Relaxed structures: CdHgS2

Biaxial strain was applied to CdHgS2 in the (0001) plane. Positive strain is tensile. The atoms and the rest of the lattice relaxed, so that the only stress is the imposed one.

CdHgS2 (P3m1), -0.75% biaxial strain in the (0001) plane, relaxed in PBEsol (VASP):
{"group": "P3m1", "cell": {"a": 4.119, "c": 6.798}, "sites": [["Cd", "1a", 0, 0, 0.0004], ["Hg", "1b", "1/3", "2/3", 0.5033], ["S", "1a", 0, 0, 0.3728], ["S", "1b", "1/3", "2/3", 0.8775]]}

CdHgS2 (P3m1), +0.75% biaxial strain in the (0001) plane, relaxed in PBEsol (VASP):
{"group": "P3m1", "cell": {"a": 4.181, "c": 6.703}, "sites": [["Cd", "1a", 0, 0, 0.9971], ["Hg", "1b", "1/3", "2/3", 0.4993], ["S", "1a", 0, 0, 0.3765], ["S", "1b", "1/3", "2/3", 0.8812]]}

CdHgS2 (P3m1), +1.5% biaxial strain in the (0001) plane, relaxed in PBEsol (VASP):
{"group": "P3m1", "cell": {"a": 4.212, "c": 6.656}, "sites": [["Cd", "1a", 0, 0, 0.9954], ["Hg", "1b", "1/3", "2/3", 0.4974], ["S", "1a", 0, 0, 0.3782], ["S", "1b", "1/3", "2/3", 0.883]]}

CdHgS2 (P3m1), +1.5% biaxial strain in the (0001) plane, other dimensions held, relaxed in PBEsol (VASP):
{"group": "P3m1", "cell": {"a": 4.212, "c": 6.75}, "sites": [["Cd", "1a", 0, 0, 0.9971], ["Hg", "1b", "1/3", "2/3", 0.4992], ["S", "1a", 0, 0, 0.3765], ["S", "1b", "1/3", "2/3", 0.8811]]}
